CdSnGe2O6 (R3)

CdSnGe2O6 was modelled from MgSnGe2O6 (R3; itself made from MgTiO3 by substitution) by replacing Mg by Cd.

r2SCAN+rVV10: meta-GGA DFT (our DFT code), gave the structure
HSE06: hybrid DFT (our DFT code), at the r2SCAN+rVV10 geometry
rVV10: plane-wave DFT (our DFT code), relaxed for itself

Computing times, on virtual CPUs of a shared AMD EPYC server
Method | k-points | One run
r2SCAN+rVV10 (our DFT code) | 7×7×7 | 2 min on 1 CPU
rVV10 (our DFT code) | 7×7×7 | 67 s on 1 CPU
r2SCAN (our DFT code) | 7×7×7 | 66 s on 1 CPU
DD-RSH-CAM (our DFT code) | 4×4×4 | 2.2 min on 1 CPU
HSE06 (our DFT code) | 7×7×7 | 92 s on 6 CPUs
RPA@r2SCAN (VASP) | n/a | not given
One run is the wall time to compute the 10-atom cell from scratch, at fixed geometry with those k-points, plus any analysis of its bands, orbitals and charges, which differs between methods. One run of DD-RSH-CAM (our DFT code) leaves out the run for its permittivity. The RPA's time for a cell covers about twenty starts of its program, on the primitive cell and several k-meshes, which count as one run.

An atom moved by 1.5 Å as the cell relaxed, so its bonds may not be those that it was built with. A machine-learned potential finds that this structure, once disturbed, distorts and gains at least 67 meV per atom.

The crystal is trigonal (R3). Its primitive cell in extended XYZ format, in Å:
10
Lattice="2.5066 1.4472 6.0566 -2.5066 1.4472 6.0566 0 -2.8943 6.0566" pbc="T T T"
O 0.963 -1.666 10.136
O 0.961 1.667 10.136
O -1.924 -0.001 10.136
O -0.914 1.594 8.039
O 1.837 -0.005 8.039
O -0.923 -1.589 8.039
Cd 0 0 11.086
Ge 0 0 15.188
Ge 0 0 3.062
Sn 0 0 6.987

At 0 K, r2SCAN+rVV10 finds no imaginary vibration at the zone centre. The RPA's numerical error is about 5 meV per atom in a crystal with a clear gap and 15 in one without, or at times three times that, so it doesn't resolve smaller differences. In RPA@r2SCAN (VASP), at the r2SCAN+rVV10 geometry, this crystal's formation energy from the elements is −1.591 eV/atom.

Property | Method and value
Band gap (eV) | r2SCAN+rVV10 gives 1.86, HSE06 gives 2.53, rVV10 gives 1.51
Formation energy (eV/atom) | r2SCAN+rVV10 gives −1.614, rVV10 gives −1.519
Volume per atom (Å³) | r2SCAN+rVV10 gives 13.18, rVV10 gives 13.17
Bulk modulus (GPa) | rVV10 gives 61

In r2SCAN+rVV10 the gap is indirect; the valence edge is mainly O p and Sn s. The hybrid DD-RSH-CAM in our DFT code disagrees on the band gap, giving 3.25 eV. LDA in the program VASP disagrees on the volume per atom, giving 12.16 Å³.